Crystal record: Ca2PbHf3O9 (P4/mmm)

Ca2PbHf3O9 was derived from Sr2PbHf3O9 (P4/mmm; itself made from SrHfO3 by substitution) by replacing Sr by Ca.

PBE: plane-wave DFT (VASP), gave the structure
HSE06@PBE: hybrid DFT (GPAW), at the PBE geometry
MACE-MPA-0: machine-learned potential, relaxed for itself

Computing times, on virtual CPUs of a shared server
Method | k-points | One run
PBE (VASP) | 6×6×2 | not given
r2SCAN (VASP) | 6×6×2 | not given
HSE06@PBE (GPAW) | 4×4×1 | 3.5 min on 4 CPUs
MACE-MPA-0 | n/a | under 1 s on 1 CPU
One run is the wall time to compute the 15-atom cell from scratch, at fixed geometry with those k-points, plus any analysis of its bands, orbitals and charges, which differs between methods.

A machine-learned potential finds that this structure, once disturbed, distorts and gains at least 59 meV per atom. Spin-orbit coupling is left out of the properties listed below, though the crystal holds Pb.

The crystal is tetragonal (P4/mmm). Its primitive cell in extended XYZ format, in Å:
15
Lattice="4.1164 0 0 0 0 -4.1164 0 12.3594 0" pbc="T T T"
O 0 0 -2.058
O 0 2.047 0
O 2.058 0 0
O 0 4.027 -2.058
O 0 6.18 0
O 2.058 4.027 0
O 0 8.333 -2.058
O 0 10.312 0
O 2.058 8.333 0
Ca 2.058 2.048 -2.058
Ca 2.058 10.312 -2.058
Hf 0 0 0
Hf 0 4.084 0
Hf 0 8.276 0
Pb 2.058 6.18 -2.058

Hf has 6 O at 2.04 to 2.10 Å.

Property | Method and value
Band gap (eV) | PBE gives 2.85, HSE06@PBE gives 4.21
Formation energy (eV/atom) | PBE gives −3.030, MACE-MPA-0 gives −3.174
Volume per atom (Å³) | PBE gives 13.96, MACE-MPA-0 gives 13.98
Harmonic-mean electron mass (m_e) | PBE gives 0.764
Harmonic-mean hole mass (m_e) | PBE gives 1.68

In PBE the gap is indirect; the valence edge is mainly O p.

At 0 K, MACE-MPA-0 finds it unstable, with imaginary vibration at the zone centre (down to 145i cm⁻¹).